Relaxed structures: Hf2Si

In Hf2Si, one Si atom in 8 was replaced by Na or Rh. All runs used one cell of 24 atoms, in which the atoms and the lattice relaxed.

Na substituting for Si in Hf2Si (I4/mcm), 1 in 8, relaxed in r2SCAN:
{"group": "I422", "cell": {"a": 9.302, "c": 10.506}, "sites": [["Hf", "16k", 0.0939, 0.251, 0.8751], ["Hf", "16k", 0.0947, 0.2561, 0.3676], ["Na", "2b", 0, 0, 0.5], ["Si", "2a", 0, 0, 0], ["Si", "4c", 0, 0.5, 0], ["Si", "4d", 0, 0.5, 0.25], ["Si", "4e", 0, 0, 0.2443]]}

Na substituting for Si in Hf2Si (I4/mcm), 1 in 8, relaxed in PBEsol:
{"group": "I422", "cell": {"a": 9.233, "c": 10.448}, "sites": [["Hf", "16k", 0.0939, 0.2511, 0.8751], ["Hf", "16k", 0.0946, 0.256, 0.3675], ["Na", "2b", 0, 0, 0.5], ["Si", "2a", 0, 0, 0], ["Si", "4c", 0, 0.5, 0], ["Si", "4d", 0, 0.5, 0.25], ["Si", "4e", 0, 0, 0.2443]]}

Na substituting for Si in Hf2Si (I4/mcm), 1 in 8, relaxed in HSE06:
{"group": "I422", "cell": {"a": 9.335, "c": 10.526}, "sites": [["Hf", "16k", 0.0941, 0.2509, 0.8743], ["Hf", "16k", 0.0948, 0.2561, 0.3668], ["Na", "2b", 0, 0, 0.5], ["Si", "2a", 0, 0, 0], ["Si", "4c", 0, 0.5, 0], ["Si", "4d", 0, 0.5, 0.25], ["Si", "4e", 0, 0, 0.2442]]}

Rh substituting for Si in Hf2Si (I4/mcm), 1 in 8, relaxed in r2SCAN:
{"group": "I422", "cell": {"a": 9.249, "c": 10.458}, "sites": [["Hf", "16k", 0.092, 0.2501, 0.3722], ["Hf", "16k", 0.0928, 0.249, 0.8747], ["Rh", "2b", 0, 0, 0.5], ["Si", "2a", 0, 0, 0], ["Si", "4c", 0, 0.5, 0], ["Si", "4d", 0, 0.5, 0.25], ["Si", "4e", 0, 0, 0.2514]]}

Rh substituting for Si in Hf2Si (I4/mcm), 1 in 8, relaxed in PBEsol:
{"group": "I422", "cell": {"a": 9.178, "c": 10.407}, "sites": [["Hf", "16k", 0.0918, 0.25, 0.3724], ["Hf", "16k", 0.0928, 0.249, 0.8749], ["Rh", "2b", 0, 0, 0.5], ["Si", "2a", 0, 0, 0], ["Si", "4c", 0, 0.5, 0], ["Si", "4d", 0, 0.5, 0.25], ["Si", "4e", 0, 0, 0.2513]]}

Rh substituting for Si in Hf2Si (I4/mcm), 1 in 8, relaxed in HSE06:
{"group": "I422", "cell": {"a": 9.279, "c": 10.474}, "sites": [["Hf", "16k", 0.0923, 0.25, 0.3718], ["Hf", "16k", 0.093, 0.2486, 0.8742], ["Rh", "2b", 0, 0, 0.5], ["Si", "2a", 0, 0, 0], ["Si", "4c", 0, 0.5, 0], ["Si", "4d", 0, 0.5, 0.25], ["Si", "4e", 0, 0, 0.2526]]}
